Orthorhombic Mn5Zn from first principles

This crystal was derived from Mn5Al (Cmmm) by replacing Al by Zn.

PBEsol: plane-wave DFT (our DFT code), gave the structure
PET-OMat-S: machine-learned potential, relaxed for itself

Computing times, on virtual CPUs of a shared AMD EPYC server
Method | k-points | One run
PBEsol (our DFT code) | 11×11×10 | 1.8 min on 1 CPU
r2SCAN (GPAW) | 11×11×10 | not given
PET-OMat-S | n/a | under 1 s on 1 CPU
PBEsol+DMFT (w2dynamics) | 10×12×12 | not given
One run is the wall time to compute the 6-atom cell from scratch, at fixed geometry with those k-points, plus any analysis of its bands, orbitals and charges, which differs between methods. DMFT's k-points and times are for primitive cells, which can have fewer atoms, and one run covers its bands and all the iterations of its loop.

The formation energy's elemental references include antiferromagnetic fcc Mn. The density of states is a broadened average over interpolated bands, and can be 20% or more from the value at the Fermi level itself. Bulk Mn5Zn was computed with parallel spins. At its relaxed geometry under PBEsol, the lower of two antiparallel starts ends about 35 meV per magnetic atom higher, and no other order was tried.

The crystal is orthorhombic (Cmmm). Its primitive cell in extended XYZ format, in Å:
6
Lattice="1.9123 -4.5339 0 1.9123 4.5339 0 0 0 3.8243" pbc="T T T"
Zn 1.912 0 1.912
Mn 0 0 0
Mn 1.912 -1.619 0
Mn 1.912 1.619 0
Mn 1.912 -2.891 1.912
Mn 1.912 2.891 1.912

Property | PBEsol | PET-OMat-S
Formation energy (eV/atom) | 0.053 | 0.059
Spin moment per atom (μB) | 0.48 | n/a
Volume per atom (Å³) | 11.05 | 11.85
Bulk modulus (GPa) | 214 | 66
Density of states at E_F (states/eV per atom) | 0.94 | n/a
Shear modulus (GPa) | 88 | 52
Debye temperature from elasticity (K) | 481 | 367
Highest phonon at Γ (cm⁻¹) | 318 | 278

It has no band gap in PBEsol, and the states at the Fermi level are mainly Mn d. r2SCAN in our DFT code has no result, as its relaxation didn't settle in 14 steps. The hybrid HSE06 in our DFT code has no result, as its electronic state failed the program's own checks. Dynamical mean-field theory (PBEsol+DMFT in w2dynamics; U = 6 eV and J = 0.76 eV on Mn d) describes the paramagnet at 600 K. Such results depend on U and J. The paramagnet is a bad metal, in which d electrons of Mn scatter too strongly to form quasiparticles, so it has no mass enhancement. It has unscreened d moments of up to 2.6 μB.

At 0 K, PBEsol finds no imaginary vibration at the zone centre. In PBEsol it is unstable against its elements.